Relaxed structures: Ag3AsO4

In Ag3AsO4, every Ag atom was replaced by Li or Tl. Each began in the structure of Ag3AsO4, and the atoms and the lattice relaxed within its symmetry.

Ag3AsO4 (P-43n), relaxed in PBEsol (Quantum ESPRESSO):
{"group": "P-43n", "cell": {"a": 6.105}, "sites": [["Ag", "6c", 0, 0.25, 0.5], ["As", "2a", 0, 0, 0], ["O", "8e", 0.1644, 0.1644, 0.1644]]}

Li3AsO4 (P-43n), relaxed in PBEsol (Quantum ESPRESSO):
{"group": "P-43n", "cell": {"a": 5.478}, "sites": [["As", "2a", 0, 0, 0], ["Li", "6c", 0, 0.25, 0.5], ["O", "8e", 0.1817, 0.1817, 0.1817]]}

Tl3AsO4 (P-43n), unstable to distortion according to a learned potential, relaxed in PBEsol (Quantum ESPRESSO):
{"group": "P-43n", "cell": {"a": 6.804}, "sites": [["As", "2a", 0, 0, 0], ["O", "8e", 0.147, 0.147, 0.147], ["Tl", "6c", 0, 0.25, 0.5]]}
